Relaxed structures: AgInO2

In AgInO2, every Ag atom was replaced by Na, Cu or Au. Each began in the structure of AgInO2, and the atoms and the lattice relaxed within its symmetry.

NaInO2 (R-3m), unstable to distortion according to a learned potential, relaxed in LDA (SIESTA):
{"group": "R-3m", "cell": {"a": 3.294, "c": 19.127}, "sites": [["In", "3b", 0, 0, 0.5], ["Na", "3a", 0, 0, 0], ["O", "6c", 0, 0, 0.1092]]}
